Monoclinic Sr2PdGe2 from first principles

The starting structure is a calculated one from the Alexandria database (agm002339435).

Method
Our DFT code relaxed the cell in r2SCAN, with our DFT code's soft PAW datasets, plane waves to 500 eV, Gaussian smearing of 0.1 eV. That geometry also served for the hybrid HSE06 (our DFT code). A copy was also relaxed with PBEsol (our DFT code) and the machine-learned potential SevenNet-l3i5.

Computing times, on virtual CPUs of a shared AMD EPYC server
Method | k-points | One run
r2SCAN (our DFT code) | 8×8×3 | 75 s on 2 CPUs
r2SCAN (VASP) | 8×8×3 | not given
PBEsol (our DFT code) | 8×8×3 | 84 s on 1 CPU
r2SCAN+SOC (our DFT code) | 8×8×3 | 94 s on 4 CPUs
HSE06 (our DFT code) | 8×8×3 | 73 s on 8 CPUs
SevenNet-l3i5 | n/a | under 1 s on 1 CPU
One run is the wall time to compute the 10-atom cell from scratch, at fixed geometry with those k-points, plus any analysis of its bands, orbitals and charges, which differs between methods.

HSE06 tends to make a metal's bands too wide and its moments too large, so a GGA is often nearer to measurement. The density of states is a broadened average over interpolated bands, and can be 20% or more from the value at the Fermi level itself.

Structure
The crystal is monoclinic (C2/m). Its primitive cell in extended XYZ format, in Å:
10
Lattice="5.7526 -2.2306 0.0159 5.7526 2.2306 0.0159 -5.0021 0 10.0779" pbc="T T T"
Ge -4.104 0 9.263
Ge 10.607 0 0.846
Ge 2.592 0 3.938
Ge 3.911 0 6.172
Sr -0.841 0 3.995
Sr 7.344 0 6.115
Sr -0.923 0 8.557
Sr 7.426 0 1.552
Pd 4.123 0 1.846
Pd 2.38 0 8.264

Properties
Property | r2SCAN | HSE06 | PBEsol | SevenNet-l3i5
Formation energy (eV/atom) | −0.739 | n/a | −0.689 | −0.685
Volume per atom (Å³) | 25.90 | n/a | 25.12 | 26.62
Bulk modulus (GPa) | n/a | n/a | 49 | 41
Density of states at E_F (states/eV per atom) | 0.51 | 0.42 | 0.54 | n/a
Shear modulus (GPa) | n/a | n/a | 25 | 18
Debye temperature from elasticity (K) | n/a | n/a | 237 | 205
Highest phonon at Γ (cm⁻¹) | n/a | n/a | 240 | 222

It has no band gap in r2SCAN. It has none in HSE06 either.

Stability
At 0 K, PBEsol finds no imaginary vibration at the zone centre.